Computed properties of Tl2CuSbS4 (I-42m)

This crystal was built from Ag2CuSbS4 (I-42m) by replacing Ag by Tl.

Our DFT code relaxed the cell in r2SCAN, with our DFT code's soft PAW datasets, plane waves to 500 eV, Gaussian smearing of 0.1 eV. A copy was also relaxed with PBEsol (our DFT code), the machine-learned potential PET-OMAD-S and MS-B86bl (VASP).

Computing times, on virtual CPUs of a shared AMD EPYC server
Method | k-points | One run
r2SCAN (our DFT code) | 7×7×7 | 89 s on 1 CPU
r2SCAN (VASP) | 7×7×7 | not given
PBEsol (our DFT code) | 7×7×7 | 60 s on 1 CPU
MS-B86bl (VASP) | 7×7×7 | not given
r2SCAN+SOC (our DFT code) | 7×7×7 | 1.7 min on 2 CPUs
HSE06 (our DFT code) | 7×7×7 | 1.8 min on 8 CPUs
PET-OMAD-S | n/a | under 1 s on 1 CPU
One run is the wall time to compute the 8-atom cell from scratch, at fixed geometry with those k-points, plus any analysis of its bands, orbitals and charges, which differs between methods.

The cell's proportions changed by 28% as it relaxed. A machine-learned potential finds that this structure, once disturbed, distorts and gains at least 60 meV per atom. The formation energy's elemental references include the S8 molecule. MS-B86bl is a meta-GGA “made simple”, meant for molecules on metals. The density of states is a broadened average over interpolated bands, and can be 20% or more from the value at the Fermi level itself.

The crystal is tetragonal (I-42m). Its primitive cell in fractional coordinates:
a, b, c = 5.436, 5.436, 8.44 Å; α, β, γ = 108.79°, 71.21°, 90°
S 0.3355 0.6645 0.8203
S 0.1558 0.3355 0.1797
S 0.8442 0.1558 0.8203
S 0.6645 0.8442 0.1797
Cu 0 0 0
Tl 0.25 0.25 0.5
Tl 0.75 0.75 0.5
Sb 0.5 0.5 0

Method | Formation energy (eV/atom) | Volume per atom (Å³) | Density of states at E_F (states/eV per atom) | Highest phonon at Γ (cm⁻¹)
r2SCAN | −0.241 | 27.76 | 0.14 | 327
PBEsol | −0.133 | 26.79 | 0.30 | 315
PET-OMAD-S | −0.147 | 26.57 | n/a | 323
MS-B86bl | −0.073 | 28.86 | 0.13 | n/a

It has no band gap in r2SCAN, and the states at the Fermi level are mainly S p and Cu d.

At 0 K, r2SCAN finds a vibration that is very soft or unstable.